Relaxed structures from a DFT study of Sn on Bi's site in SrBi2Ta2O9 (Cmc21)

They can include metastable forms and reference structures, such as a clean host or a free molecule. Learned potentials proposed many of the starting structures, and made any amorphous part.

A periodic cell (Bi15O72SnSr8Ta16, charge -1), relaxed in r2SCAN:
112
Lattice="0 0 -11.1166 0 11.1055 -5.5583 12.5713 -2.7764 0" pbc="T T T"
O 10.458 8.413 -15.524
O 1.684 8.379 -15.405
O 6.294 8.415 -15.127
O 12.557 3.925 -14.094
O 8.621 4.555 -14.103
O 3.943 7.314 -14.109
Ta 10.469 4.183 -14.01
Ta 2.095 6.962 -14.014
Sr 0.003 9.742 -13.985
Bi 5.047 9.558 -13.565
Bi 5.042 3.97 -13.513
Bi 7.545 6.76 -13.533
O 2.061 5.481 -12.751
O 10.447 2.69 -12.75
O 10.462 8.239 -12.748
O 1.721 2.728 -12.611
O 10.875 5.494 -12.615
O 1.691 8.275 -12.62
O 6.295 8.24 -12.351
O 6.326 2.69 -12.342
O 6.279 5.465 -12.337
O 3.97 3.953 -11.363
O 8.622 1.002 -11.322
O 12.558 1.624 -11.295
O 8.622 6.57 -11.337
O 12.569 7.179 -11.294
O 3.945 9.337 -11.329
Sr 0.016 1.392 -11.194
Ta 10.473 1.382 -11.228
Ta 2.125 4.17 -11.229
Sr 0.002 6.93 -11.202
Ta 10.466 6.927 -11.229
Ta 2.101 9.707 -11.227
Bi 7.559 -1.213 -10.754
Sn 5.031 1.51 -10.763
Bi 7.501 4.289 -10.755
Bi 5.031 7.116 -10.765
O 10.443 2.858 -9.962
O 2.077 5.639 -9.956
O 10.471 8.407 -9.963
O 2.095 0.058 -9.926
O 10.869 0.053 -9.839
O 1.75 2.828 -9.838
O 10.866 5.6 -9.838
O 1.69 8.379 -9.838
O 6.288 0.073 -9.56
O 6.259 5.636 -9.565
O 6.3 8.42 -9.562
O 6.298 2.844 -9.543
O 3.944 7.311 -8.555
O 12.564 -1.617 -8.519
O 8.629 -1.011 -8.541
O 12.56 3.919 -8.514
O 8.616 4.543 -8.529
Ta 10.479 -1.372 -8.444
Ta 2.13 1.41 -8.436
O 3.957 1.761 -8.366
Sr 0.006 4.173 -8.429
Ta 10.464 4.178 -8.447
Ta 2.098 6.962 -8.442
Sr 12.57 6.955 -8.426
Bi 7.522 1.22 -8.02
Bi 5.03 3.947 -8.005
Bi 7.531 6.745 -7.98
Bi 5.049 9.547 -7.972
O 2.086 -0.085 -7.173
O 10.447 2.686 -7.188
O 2.111 5.466 -7.186
O 10.451 8.243 -7.194
O 10.87 -0.055 -7.051
O 1.661 2.726 -7.052
O 10.871 5.497 -7.057
O 1.688 8.275 -7.056
O 6.274 -0.089 -6.794
O 6.313 2.684 -6.776
O 6.268 5.441 -6.781
O 6.291 8.209 -6.78
O 3.938 3.771 -5.765
O 8.622 6.565 -5.779
O 12.57 7.193 -5.75
O 3.938 9.304 -5.773
O 8.621 0.997 -5.748
Ta 10.464 1.379 -5.67
O 12.563 1.645 -5.736
Ta 2.095 4.15 -5.672
Ta 10.468 6.937 -5.674
Ta 2.106 9.718 -5.667
Sr 0 1.374 -5.646
Sr 12.566 4.159 -5.647
Bi 7.542 -1.198 -5.206
Bi 5.025 1.567 -5.219
Bi 7.535 4.328 -5.207
Bi 5.029 7.1 -5.203
O 2.111 0.075 -4.394
O 10.441 2.861 -4.405
O 2.109 5.631 -4.404
O 10.886 0.054 -4.281
O 1.685 2.826 -4.278
O 10.868 5.611 -4.284
O 6.267 0.094 -4.01
O 6.308 2.856 -4.019
O 6.282 5.644 -4.006
O 8.632 -1.01 -3.02
O 0.007 1.147 -2.952
O 3.949 1.772 -3.026
Ta 10.476 -1.371 -2.894
Ta 2.108 1.407 -2.886
Sr 0.003 4.18 -2.863
Bi 7.542 1.222 -2.421
O 2.115 -0.086 -1.624
O 10.87 -0.059 -1.498
O 6.338 -0.15 -1.258

A periodic cell (Bi15O72SnSr8Ta16, charge +1), relaxed in r2SCAN:
112
Lattice="0 0 -11.1166 0 11.1055 -5.5583 12.5713 -2.7764 0" pbc="T T T"
O 10.53 8.364 -15.519
O 1.661 8.314 -15.434
O 6.274 8.484 -15.084
O 8.631 4.527 -14.123
O 3.935 7.357 -14.147
Ta 10.477 4.166 -14.015
O 0.026 6.655 -14.019
Ta 2.09 6.919 -14.005
Sr 0.004 9.722 -14.013
Bi 4.998 4.002 -13.482
Bi 7.495 6.813 -13.499
Bi 4.981 9.585 -13.474
O 10.433 8.237 -12.761
O 10.463 2.675 -12.748
O 2.266 5.41 -12.745
O 10.863 5.49 -12.634
O 1.707 8.249 -12.633
O 6.244 5.485 -12.295
O 6.269 8.256 -12.315
O 6.284 2.725 -12.231
O 8.613 1.016 -11.314
Ta 10.453 1.357 -11.251
O 3.92 3.369 -11.298
O 0.06 4.407 -11.328
O 8.614 6.576 -11.306
O 3.953 9.318 -11.33
Ta 2.09 9.7 -11.254
O 0.012 9.97 -11.347
Sr 12.543 -1.442 -11.245
Ta 2.081 4.085 -11.242
Sr 12.561 4.139 -11.231
Ta 10.475 6.933 -11.25
Bi 7.464 -1.132 -10.713
Sn 5.263 1.745 -10.667
Bi 7.608 4.444 -10.705
Bi 5 7.165 -10.731
O 1.912 -0.02 -9.976
O 10.478 2.822 -9.972
O 2.229 5.558 -9.971
O 10.459 8.391 -9.965
O 10.898 0.018 -9.873
O 1.614 2.785 -9.865
O 10.892 5.585 -9.877
O 1.704 8.34 -9.882
O 6.242 0.245 -9.565
O 6.364 2.98 -9.471
O 6.266 5.69 -9.504
O 6.268 8.448 -9.528
O 3.93 1.576 -9.071
O 8.607 -1.032 -8.633
O 8.646 4.579 -8.579
O 0.021 6.649 -8.563
Ta 10.448 -1.386 -8.48
Ta 2.095 1.359 -8.534
Ta 10.479 4.162 -8.472
Ta 2.093 6.921 -8.476
Sr 12.567 6.929 -8.464
O 3.941 7.371 -8.523
O 0.028 1.156 -8.446
Sr 12.57 1.355 -8.433
Bi 5.101 4.132 -7.951
Bi 7.53 1.284 -7.887
Bi 7.531 6.881 -7.949
Bi 4.917 9.554 -7.926
O 2.213 -0.114 -7.232
O 10.45 2.683 -7.195
O 2.138 5.445 -7.194
O 10.407 8.228 -7.193
O 10.809 -0.071 -7.085
O 1.901 2.677 -7.111
O 10.873 5.464 -7.081
O 1.671 8.232 -7.094
O 6.257 -0.07 -6.761
O 6.283 5.522 -6.772
O 6.285 8.33 -6.768
O 6.267 2.72 -6.748
O 0.012 4.322 -5.813
O 12.54 7.132 -5.84
O 3.906 9.297 -5.766
O 8.602 1.042 -5.737
Sr 0.003 1.396 -5.693
Ta 10.463 1.36 -5.684
O 3.996 3.828 -5.659
Ta 2.137 4.13 -5.68
O 8.617 6.534 -5.749
Sr -0.001 6.872 -5.673
Ta 10.479 6.898 -5.692
Ta 2.042 9.654 -5.696
Bi 7.503 -1.181 -5.145
Bi 4.981 1.627 -5.123
Bi 7.548 4.401 -5.131
Bi 4.984 7.178 -5.14
O 2.107 0.053 -4.421
O 10.524 2.826 -4.404
O 2.077 5.59 -4.399
O 10.856 0.021 -4.305
O 1.685 2.784 -4.326
O 10.901 5.561 -4.304
O 6.244 5.673 -3.957
O 6.22 0.101 -3.94
O 6.295 2.877 -3.902
O 12.557 -1.661 -2.964
O 8.594 -1.006 -2.964
O 3.921 1.798 -3.011
Ta 10.445 -1.386 -2.902
Ta 2.073 1.377 -2.903
Sr 12.562 1.366 -2.902
Bi 7.435 1.25 -2.38
O 2.135 -0.12 -1.653
O 10.873 -0.064 -1.517
O 1.651 2.697 -1.54
O 5.993 0.14 -1.068

A periodic cell (Bi15O72SnSr8Ta16, atomic moments summing to 0.8 μB), relaxed in r2SCAN:
112
Lattice="0 0 -11.1166 0 11.1055 -5.5583 12.5713 -2.7764 0" pbc="T T T"
O 10.47 8.402 -15.527
O 1.686 8.357 -15.412
O 6.281 8.451 -15.106
O 8.625 4.545 -14.103
O 0.009 6.68 -14.059
O 3.944 7.342 -14.112
Ta 10.472 4.176 -14.009
Ta 2.1 6.946 -14.005
Sr 0.006 9.728 -13.998
Bi 5.017 3.956 -13.486
Bi 7.518 6.772 -13.52
Bi 5.01 9.557 -13.526
O 10.453 2.679 -12.757
O 10.436 8.234 -12.761
O 2.172 5.448 -12.743
O 1.689 2.715 -12.629
O 10.876 5.491 -12.622
O 1.697 8.268 -12.623
O 6.273 2.648 -12.274
O 6.266 5.454 -12.315
O 6.283 8.239 -12.333
O 8.627 1 -11.334
O 3.945 3.664 -11.271
O 0.011 4.413 -11.317
O 8.623 6.56 -11.318
O 3.951 9.328 -11.333
O 0.006 9.971 -11.325
Sr 12.564 -1.414 -11.215
Ta 10.473 1.372 -11.237
Ta 2.096 4.134 -11.228
Sr 0 6.93 -11.213
Ta 10.473 6.933 -11.239
Ta 2.101 9.707 -11.238
Bi 7.51 -1.177 -10.755
Bi 7.569 4.371 -10.727
Bi 5.024 7.133 -10.741
Sn 5.111 1.695 -10.639
O 2.049 0.041 -9.957
O 10.452 2.852 -9.975
O 2.136 5.609 -9.962
O 10.461 8.407 -9.971
O 10.883 0.044 -9.85
O 1.656 2.812 -9.853
O 10.887 5.602 -9.855
O 1.701 8.369 -9.855
O 6.249 0.171 -9.588
O 6.332 2.928 -9.507
O 6.277 5.668 -9.536
O 6.295 8.438 -9.549
O 3.953 1.751 -8.711
O 8.618 -0.992 -8.556
O 8.637 4.572 -8.565
Ta 10.459 -1.375 -8.457
O 0.003 1.145 -8.494
Ta 2.099 1.393 -8.476
Ta 10.48 4.176 -8.458
O 0 6.679 -8.543
Ta 2.102 6.947 -8.457
O 3.948 7.313 -8.544
Sr 0.001 4.161 -8.421
Sr 0.001 9.723 -8.437
Bi 7.534 1.237 -7.96
Bi 5.056 4.043 -7.962
Bi 7.548 6.795 -7.958
Bi 5.018 9.554 -7.957
O 2.158 -0.088 -7.199
O 10.451 2.684 -7.2
O 2.116 5.463 -7.186
O 10.442 8.232 -7.199
O 10.859 -0.062 -7.063
O 1.754 2.71 -7.073
O 10.878 5.484 -7.065
O 1.683 8.261 -7.073
O 6.269 -0.092 -6.788
O 6.287 2.688 -6.762
O 6.287 5.463 -6.776
O 6.288 8.232 -6.769
O 8.616 1.017 -5.764
O 0.002 4.387 -5.763
O 8.625 6.543 -5.766
O 12.561 7.17 -5.768
O 3.934 9.301 -5.776
Sr 0.005 1.388 -5.662
Ta 10.467 1.375 -5.676
O 3.963 3.799 -5.738
Ta 2.112 4.149 -5.671
Sr 0.001 6.916 -5.65
Ta 10.475 6.923 -5.677
Ta 2.091 9.692 -5.68
Bi 7.529 -1.2 -5.194
Bi 5.017 1.584 -5.174
Bi 7.536 4.351 -5.163
Bi 5.014 7.132 -5.177
O 2.114 0.071 -4.408
O 10.474 2.855 -4.412
O 2.108 5.62 -4.4
O 10.869 0.046 -4.29
O 1.691 2.816 -4.295
O 10.883 5.594 -4.287
O 6.264 0.106 -4.003
O 6.287 2.879 -3.963
O 6.263 5.658 -3.984
O 12.57 -1.64 -2.969
O 8.62 -1.003 -2.993
O 3.938 1.778 -3.015
Ta 10.465 -1.377 -2.898
Ta 2.093 1.394 -2.893
Sr 12.57 1.388 -2.88
Bi 7.522 1.212 -2.395
O 2.113 -0.099 -1.638
O 10.879 -0.065 -1.507
O 6.267 -0.113 -1.236

A periodic cell (Bi15O72SnSr8Ta16, charge -1), relaxed in r2SCAN:
112
Lattice="0 0 -11.1166 0 11.1055 -5.5583 12.5713 -2.7764 0" pbc="T T T"
O 10.444 8.422 -15.543
O 1.689 8.381 -15.416
O 6.298 8.415 -15.144
O 12.551 3.928 -14.129
O 8.62 4.557 -14.102
O 3.942 7.313 -14.106
Ta 10.47 4.185 -14.022
Ta 2.092 6.965 -14.028
Sr 0.004 9.748 -13.999
Bi 5.045 9.546 -13.571
Bi 5.044 3.981 -13.535
Bi 7.562 6.752 -13.545
O 10.466 2.688 -12.766
O 2.027 5.491 -12.76
O 10.473 8.237 -12.766
O 1.728 2.73 -12.619
O 10.881 5.492 -12.624
O 1.68 8.278 -12.632
O 6.32 2.684 -12.357
O 6.282 5.462 -12.353
O 6.297 8.234 -12.36
O 3.973 4.007 -11.404
O 8.623 6.575 -11.365
O 3.94 9.347 -11.364
O 8.621 1.009 -11.337
O 12.56 1.613 -11.288
O 12.561 7.174 -11.29
Sr 0.02 1.402 -11.203
Ta 10.469 1.382 -11.24
Ta 2.13 4.176 -11.241
Sr 0.002 6.923 -11.208
Ta 10.469 6.927 -11.239
Ta 2.096 9.706 -11.239
Bi 7.567 -1.222 -10.766
Sn 5.067 1.472 -10.831
Bi 7.499 4.272 -10.764
Bi 5.038 7.098 -10.784
O 10.44 2.869 -9.982
O 2.079 5.644 -9.964
O 10.461 8.418 -9.984
O 2.105 0.055 -9.925
O 10.857 0.063 -9.846
O 1.787 2.829 -9.841
O 10.852 5.606 -9.843
O 1.694 8.38 -9.847
O 6.296 0.079 -9.587
O 6.292 2.834 -9.563
O 6.264 5.634 -9.587
O 6.297 8.414 -9.578
O 12.555 -1.605 -8.555
O 8.625 -1.008 -8.559
O 3.944 7.316 -8.559
Ta 10.482 -1.371 -8.456
O 12.558 3.923 -8.526
Ta 10.46 4.178 -8.455
O 8.609 4.535 -8.532
Ta 2.098 6.963 -8.451
Ta 2.138 1.414 -8.439
Sr 0.005 4.175 -8.447
Sr 12.569 6.955 -8.435
O 3.956 1.748 -8.28
Bi 7.53 1.209 -8.035
Bi 5.023 3.926 -8.012
Bi 7.532 6.74 -7.995
Bi 5.044 9.536 -7.991
O 2.045 -0.079 -7.175
O 10.446 2.678 -7.207
O 2.109 5.466 -7.197
O 10.448 8.237 -7.216
O 10.87 -0.057 -7.059
O 1.639 2.733 -7.063
O 10.869 5.494 -7.065
O 1.685 8.277 -7.067
O 6.279 -0.097 -6.81
O 6.321 2.687 -6.783
O 6.265 5.444 -6.792
O 6.293 8.212 -6.798
O 8.62 0.989 -5.761
O 3.928 3.759 -5.783
O 8.619 6.567 -5.795
O 12.568 7.199 -5.756
O 3.94 9.308 -5.793
Sr 12.569 -1.406 -5.656
Ta 10.461 1.38 -5.679
O 12.559 1.656 -5.738
Ta 2.087 4.154 -5.684
Sr 12.563 4.167 -5.657
Ta 10.464 6.942 -5.686
Ta 2.108 9.726 -5.678
Bi 7.54 -1.21 -5.22
Bi 5.028 1.564 -5.237
Bi 7.534 4.324 -5.226
Bi 5.036 7.097 -5.218
O 2.109 0.073 -4.401
O 10.42 2.869 -4.424
O 2.119 5.63 -4.414
O 10.885 0.059 -4.288
O 1.681 2.827 -4.289
O 10.858 5.62 -4.293
O 6.268 0.085 -4.023
O 6.315 2.848 -4.03
O 6.282 5.638 -4.019
O 8.628 -1.006 -3.023
O 0.004 1.149 -2.96
O 3.95 1.772 -3.043
Ta 10.474 -1.37 -2.906
Ta 2.109 1.412 -2.902
Sr 0.003 4.183 -2.868
Bi 7.541 1.213 -2.45
O 2.113 -0.082 -1.632
O 10.868 -0.062 -1.506
O 6.319 -0.129 -1.257

A periodic cell (Bi35O162SnSr18Ta36, charge +1), relaxed in r2SCAN:
252
Lattice="12.5713 8.3291 0 12.5713 -8.3291 0 0 0 -16.6749" pbc="T T T"
Bi 7.477 -1.121 -16.266
Bi 17.601 -1.139 -16.279
Bi 20.108 1.618 -16.303
Bi 17.598 4.39 -16.271
Bi 7.618 4.468 -16.253
Sn 5.271 1.77 -16.212
O 10.51 -2.703 -15.515
O 14.801 -2.748 -15.507
O 1.95 0.016 -15.516
O 23.096 0.089 -15.508
O 14.697 2.848 -15.503
O 10.458 2.868 -15.513
O 10.925 -5.497 -15.403
O 14.195 -5.512 -15.401
O 14.295 0.039 -15.405
O 10.888 0.062 -15.395
O 10.888 5.617 -15.399
O 14.241 5.58 -15.415
O 6.286 -2.607 -15.083
O 18.854 -2.619 -15.06
O 18.883 0.153 -15.092
O 6.247 0.256 -15.125
O 18.858 2.925 -15.088
O 6.386 2.995 -15.026
O 3.949 1.618 -14.607
O 8.627 -1.009 -14.162
O 12.608 -1.635 -14.094
O 16.543 -0.975 -14.091
Ta 2.114 1.388 -14.066
O 21.218 1.79 -14.114
O 12.576 3.918 -14.069
O 8.654 4.619 -14.098
O 16.518 4.585 -14.112
O 12.629 -7.163 -14.002
Ta 10.481 -6.909 -14.008
Sr 12.599 -4.149 -13.969
Ta 10.478 -1.369 -14.02
Ta 14.696 -1.374 -14.011
Sr 12.591 1.395 -13.99
Ta 10.495 4.191 -13.997
Ta 14.671 4.188 -14.007
Sr 12.589 6.968 -13.993
Bi 7.546 -4.298 -13.499
Bi 17.678 -4.209 -13.486
Bi 4.998 -1.533 -13.465
Bi 20.154 -1.484 -13.496
Bi 17.611 1.249 -13.497
Bi 7.557 1.273 -13.452
O 2.235 -0.066 -12.756
O 10.476 -2.839 -12.735
O 14.723 -2.843 -12.728
O 23.032 -0.069 -12.747
O 10.447 2.704 -12.737
O 14.7 2.709 -12.732
O 10.883 -5.594 -12.621
O 14.472 -5.61 -12.647
O 10.882 -0.055 -12.625
O 14.292 -0.052 -12.617
O 10.909 5.511 -12.61
O 14.278 5.516 -12.624
O 6.295 -2.852 -12.309
O 18.883 -2.826 -12.323
O 6.278 -0.07 -12.317
O 18.887 -0.058 -12.308
O 6.289 2.705 -12.307
O 18.86 2.712 -12.31
O 8.642 -4.526 -11.32
O 12.614 -3.956 -11.338
O 3.966 -1.781 -11.322
O 21.217 -1.751 -11.324
O 8.635 1.016 -11.32
O 16.534 1.019 -11.312
O 12.58 1.637 -11.313
O 12.607 7.226 -11.325
Sr 12.615 -6.909 -11.223
O 16.59 -4.46 -11.234
Ta 10.491 -4.168 -11.23
Ta 14.733 -4.161 -11.219
Ta 2.112 -1.38 -11.231
Sr 12.59 -1.406 -11.21
Ta 10.493 1.38 -11.226
Ta 14.682 1.381 -11.226
Sr 12.595 4.161 -11.204
Ta 10.497 6.946 -11.23
Bi 7.543 -1.196 -10.72
Bi 17.605 -1.183 -10.712
Bi 5.037 1.603 -10.683
Bi 20.129 1.587 -10.723
Bi 17.607 4.349 -10.723
Bi 7.579 4.367 -10.683
O 10.509 -2.693 -9.958
O 14.684 -2.684 -9.951
O 2.141 0.096 -9.963
O 23.059 0.09 -9.958
O 10.471 2.861 -9.96
O 14.689 2.863 -9.954
O 10.896 -5.489 -9.841
O 14.304 -5.495 -9.846
O 10.894 0.059 -9.837
O 14.275 0.063 -9.835
O 10.903 5.62 -9.843
O 14.284 5.62 -9.841
O 6.308 -2.671 -9.528
O 18.86 -2.658 -9.528
O 6.277 0.11 -9.524
O 18.886 0.116 -9.528
O 6.332 2.886 -9.499
O 18.857 2.886 -9.529
O 8.639 -1.001 -8.556
O 16.53 -0.984 -8.553
O 21.212 1.79 -8.552
O 8.644 4.567 -8.566
O 12.591 -7.169 -8.518
Ta 10.489 -6.913 -8.45
O 12.589 -1.62 -8.505
O 3.968 1.781 -8.522
O 12.578 3.928 -8.522
O 16.529 4.557 -8.53
Ta 14.683 -6.918 -8.443
Sr 12.592 -4.144 -8.43
Ta 10.489 -1.367 -8.446
Ta 14.68 -1.366 -8.441
Sr 12.586 1.403 -8.418
Ta 10.497 4.184 -8.448
Ta 14.681 4.185 -8.445
Sr 12.582 6.966 -8.425
Bi 7.553 -4.317 -7.947
Bi 17.617 -4.321 -7.926
Bi 5.034 -1.549 -7.946
Bi 20.12 -1.53 -7.94
Bi 7.547 1.219 -7.918
Bi 17.613 1.242 -7.949
O 10.463 -2.847 -7.177
O 14.714 -2.848 -7.171
O 2.121 -0.077 -7.182
O 23.031 -0.068 -7.177
O 10.465 2.704 -7.173
O 14.688 2.705 -7.172
O 10.887 -5.592 -7.059
O 14.282 -5.593 -7.059
O 10.885 -0.047 -7.053
O 10.88 5.509 -7.061
O 14.264 5.507 -7.059
O 14.282 -0.045 -7.049
O 18.851 -2.845 -6.75
O 18.881 -0.068 -6.753
O 18.851 2.707 -6.753
O 6.302 -2.859 -6.748
O 6.274 -0.091 -6.737
O 6.31 2.7 -6.721
O 8.633 -4.535 -5.756
O 3.949 -1.774 -5.763
O 21.195 -1.783 -5.756
O 16.533 1.018 -5.758
Sr 12.573 -6.944 -5.652
O 16.53 -4.556 -5.734
Ta 10.482 -4.162 -5.667
Ta 14.677 -4.17 -5.661
O 12.583 -3.902 -5.741
O 8.629 1.002 -5.745
Ta 10.476 1.377 -5.662
Ta 14.681 1.377 -5.66
O 12.579 1.63 -5.72
Ta 10.473 6.937 -5.669
Ta 14.671 6.931 -5.67
O 12.569 7.193 -5.733
Sr 12.586 -1.386 -5.63
Sr 12.572 4.155 -5.647
Bi 17.598 -1.184 -5.173
Bi 5.015 1.582 -5.151
Bi 20.125 1.591 -5.168
Bi 7.54 4.362 -5.154
Bi 17.593 4.358 -5.187
Bi 7.522 -1.208 -5.14
O 10.468 -2.687 -4.385
O 14.7 -2.698 -4.384
O 2.124 0.084 -4.406
O 23.01 0.084 -4.394
O 10.449 2.856 -4.399
O 14.704 2.864 -4.394
O 10.889 -5.492 -4.283
O 14.255 -5.501 -4.29
O 10.882 0.048 -4.264
O 14.293 0.054 -4.268
O 10.866 5.604 -4.282
O 14.265 5.607 -4.283
O 6.275 -2.682 -3.968
O 18.816 -2.683 -3.963
O 18.884 0.106 -3.973
O 18.84 2.889 -3.977
O 6.25 0.086 -3.936
O 6.295 2.867 -3.911
O 12.568 -7.2 -2.971
O 16.538 -0.97 -2.993
O 3.933 1.811 -3.006
O 21.2 1.82 -2.988
O 12.567 3.92 -2.965
O 8.61 4.544 -2.983
O 16.507 4.606 -2.954
Ta 10.468 -6.913 -2.894
Ta 14.661 -6.927 -2.893
Sr 12.576 -4.145 -2.878
O 12.61 -1.636 -2.918
Ta 10.465 -1.363 -2.874
Ta 14.699 -1.381 -2.869
O 8.616 -1.005 -2.925
Sr 12.583 1.392 -2.859
Ta 10.459 4.177 -2.892
Ta 14.66 4.179 -2.893
Sr 12.553 6.945 -2.887
Bi 7.513 -4.281 -2.415
Bi 17.585 -4.335 -2.376
Bi 4.943 -1.56 -2.37
Bi 20.083 -1.543 -2.394
Bi 7.456 1.242 -2.36
Bi 17.607 1.249 -2.403
O 10.493 -2.852 -1.609
O 14.842 -2.89 -1.605
O 2.126 -0.083 -1.627
O 23.001 -0.057 -1.613
O 10.466 2.698 -1.618
O 14.694 2.694 -1.624
O 10.898 -5.592 -1.499
O 14.229 -5.607 -1.522
O 14.296 -0.064 -1.483
O 10.881 -0.047 -1.488
O 10.832 5.5 -1.502
O 14.234 5.492 -1.508
O 6.294 -2.781 -1.202
O 18.824 -2.841 -1.175
O 18.883 -0.045 -1.2
O 18.837 2.742 -1.202
O 6.016 0.134 -1.069
O 6.296 2.728 -1.109
O 12.542 7.16 -0.252
O 16.502 -4.949 -0.168
O 8.641 -4.514 -0.188
O 12.65 -3.897 -0.196
O 3.914 -1.789 -0.215
O 21.183 -1.732 -0.163
O 8.618 1.027 -0.197
O 16.538 1.025 -0.199
O 12.584 1.632 -0.174
Sr 12.561 -6.971 -0.111
Ta 10.477 -4.175 -0.114
Ta 14.669 -4.219 -0.107
Sr 12.579 -1.384 -0.089
Ta 10.467 1.386 -0.108
Ta 14.682 1.384 -0.108
Sr 12.55 4.149 -0.098
Ta 10.484 6.94 -0.114
Ta 14.635 6.912 -0.126
